Relaxed structures from a DFT study of Y on Al's site in AlP (F-43m)

They can include metastable forms and reference structures, such as a clean host or a free molecule. Learned potentials proposed many of the starting structures, and made any amorphous part.

A periodic cell (Al26P27Y, charge -1, net moment 1 μB), relaxed in DD-RSH-CAM:
54
Lattice="-8.2175 0 8.2175 0 8.2175 8.2175 -8.2175 8.2175 0" pbc="T T T"
Al -2.773 0.013 2.769
Al -8.216 5.443 2.781
Al -5.47 8.217 2.752
P -4.113 4.123 4.104
P -6.858 6.863 4.109
P -9.589 9.601 4.107
Al -5.45 0.013 5.443
Al -2.736 2.747 5.48
Al -8.217 2.753 5.479
Al -10.948 5.474 5.487
Al -5.49 5.494 5.48
Al -8.217 8.229 5.485
P -6.844 4.125 6.841
P -9.587 6.862 6.85
P -4.114 6.858 6.85
P -12.329 9.601 6.846
P -6.841 9.608 6.838
P -9.585 12.34 6.851
Al -10.954 2.754 8.216
Al -5.47 2.767 8.214
Al -13.661 5.446 8.217
Al -2.779 5.446 8.213
Al -8.218 5.482 8.217
Al -10.949 8.228 8.218
Al -5.487 8.227 8.215
Al -8.218 10.954 8.216
Y -8.179 16.308 8.256
P -9.594 4.125 9.592
P -12.328 6.862 9.577
P -6.85 6.862 9.583
P -9.596 9.607 9.594
P -4.11 9.602 9.584
P -12.34 12.321 9.585
P -6.857 12.342 9.578
P -14.941 9.735 9.714
P -9.773 14.889 9.77
Al -10.953 5.494 10.948
Al -5.486 5.477 10.948
Al -8.219 8.228 10.95
Al -5.49 10.963 10.947
Al -8.221 2.768 10.969
Al -10.962 10.963 10.97
P -9.584 6.859 12.32
P -12.321 9.576 12.331
P -6.85 9.603 12.324
P -15.065 12.324 12.309
P -12.326 15.069 12.327
P -9.584 12.317 12.351
Al -8.223 5.444 13.65
Al -10.957 8.217 13.691
Al -13.687 10.962 13.686
P -14.888 14.889 14.874
P -9.676 9.689 14.975
P -12.305 12.316 15.07
